Relaxed structures: In5GaN3As3

Hydrostatic pressure was applied to In5GaN3As3. The atoms and the lattice relaxed at each pressure.

In5GaN3As3 (P3m1), unstable to distortion according to a learned potential, relaxed in PBEsol (VASP):
{"group": "P3m1", "cell": {"a": 3.493, "c": 19.083}, "sites": [["As", "1b", "1/3", "2/3", 0.9036], ["As", "1c", "2/3", "1/3", 0.1014], ["As", "1c", "2/3", "1/3", 0.5822], ["Ga", "1b", "1/3", "2/3", 0.6689], ["In", "1a", 0, 0, 0.0024], ["In", "1a", 0, 0, 0.4797], ["In", "1b", "1/3", "2/3", 0.2068], ["In", "1c", "2/3", "1/3", 0.3433], ["In", "1c", "2/3", "1/3", 0.7971], ["N", "1a", 0, 0, 0.2727], ["N", "1a", 0, 0, 0.7301], ["N", "1b", "1/3", "2/3", 0.4118]]}

In5GaN3As3 (P3m1), at 5 GPa, relaxed in r2SCAN (VASP):
{"group": "P3m1", "cell": {"a": 3.495, "c": 18.484}, "sites": [["As", "1b", "1/3", "2/3", 0.9033], ["As", "1c", "2/3", "1/3", 0.1006], ["As", "1c", "2/3", "1/3", 0.5837], ["Ga", "1b", "1/3", "2/3", 0.6673], ["In", "1a", 0, 0, 0.0017], ["In", "1a", 0, 0, 0.4817], ["In", "1b", "1/3", "2/3", 0.2035], ["In", "1c", "2/3", "1/3", 0.3427], ["In", "1c", "2/3", "1/3", 0.7986], ["N", "1a", 0, 0, 0.2715], ["N", "1a", 0, 0, 0.7332], ["N", "1b", "1/3", "2/3", 0.4121]]}

In5GaN3As3 (P3m1), at 5 GPa, relaxed in PBEsol (VASP):
{"group": "P3m1", "cell": {"a": 3.439, "c": 18.842}, "sites": [["As", "1b", "1/3", "2/3", 0.9031], ["As", "1c", "2/3", "1/3", 0.1016], ["As", "1c", "2/3", "1/3", 0.5823], ["Ga", "1b", "1/3", "2/3", 0.6694], ["In", "1a", 0, 0, 0.0023], ["In", "1a", 0, 0, 0.4802], ["In", "1b", "1/3", "2/3", 0.2061], ["In", "1c", "2/3", "1/3", 0.3432], ["In", "1c", "2/3", "1/3", 0.7979], ["N", "1a", 0, 0, 0.2728], ["N", "1a", 0, 0, 0.7293], ["N", "1b", "1/3", "2/3", 0.4118]]}

In5GaN3As3 (P3m1), at 10 GPa, relaxed in r2SCAN (VASP):
{"group": "P3m1", "cell": {"a": 3.453, "c": 18.255}, "sites": [["As", "1b", "1/3", "2/3", 0.9031], ["As", "1c", "2/3", "1/3", 0.1005], ["As", "1c", "2/3", "1/3", 0.5837], ["Ga", "1b", "1/3", "2/3", 0.668], ["In", "1a", 0, 0, 0.0017], ["In", "1a", 0, 0, 0.4821], ["In", "1b", "1/3", "2/3", 0.2029], ["In", "1c", "2/3", "1/3", 0.3426], ["In", "1c", "2/3", "1/3", 0.7994], ["N", "1a", 0, 0, 0.2714], ["N", "1a", 0, 0, 0.7326], ["N", "1b", "1/3", "2/3", 0.412]]}

In5GaN3As3 (P3m1), at 10 GPa, relaxed in PBEsol (VASP):
{"group": "P3m1", "cell": {"a": 3.394, "c": 18.649}, "sites": [["As", "1b", "1/3", "2/3", 0.9028], ["As", "1c", "2/3", "1/3", 0.1017], ["As", "1c", "2/3", "1/3", 0.5824], ["Ga", "1b", "1/3", "2/3", 0.6698], ["In", "1a", 0, 0, 0.0022], ["In", "1a", 0, 0, 0.4805], ["In", "1b", "1/3", "2/3", 0.2056], ["In", "1c", "2/3", "1/3", 0.3431], ["In", "1c", "2/3", "1/3", 0.7985], ["N", "1a", 0, 0, 0.2728], ["N", "1a", 0, 0, 0.7288], ["N", "1b", "1/3", "2/3", 0.4118]]}

In5GaN3As3 (P3m1), at 20 GPa, relaxed in r2SCAN (VASP):
{"group": "P3m1", "cell": {"a": 3.388, "c": 17.903}, "sites": [["As", "1b", "1/3", "2/3", 0.9029], ["As", "1c", "2/3", "1/3", 0.1003], ["As", "1c", "2/3", "1/3", 0.5839], ["Ga", "1b", "1/3", "2/3", 0.6688], ["In", "1a", 0, 0, 0.0015], ["In", "1a", 0, 0, 0.4827], ["In", "1b", "1/3", "2/3", 0.202], ["In", "1c", "2/3", "1/3", 0.3424], ["In", "1c", "2/3", "1/3", 0.8003], ["N", "1a", 0, 0, 0.2713], ["N", "1a", 0, 0, 0.7318], ["N", "1b", "1/3", "2/3", 0.4119]]}

In5GaN3As3 (P3m1), at 20 GPa, relaxed in PBEsol (VASP):
{"group": "P3m1", "cell": {"a": 3.323, "c": 18.347}, "sites": [["As", "1b", "1/3", "2/3", 0.9025], ["As", "1c", "2/3", "1/3", 0.1017], ["As", "1c", "2/3", "1/3", 0.5827], ["Ga", "1b", "1/3", "2/3", 0.6702], ["In", "1a", 0, 0, 0.0021], ["In", "1a", 0, 0, 0.4811], ["In", "1b", "1/3", "2/3", 0.2048], ["In", "1c", "2/3", "1/3", 0.343], ["In", "1c", "2/3", "1/3", 0.7992], ["N", "1a", 0, 0, 0.2728], ["N", "1a", 0, 0, 0.7282], ["N", "1b", "1/3", "2/3", 0.4119]]}
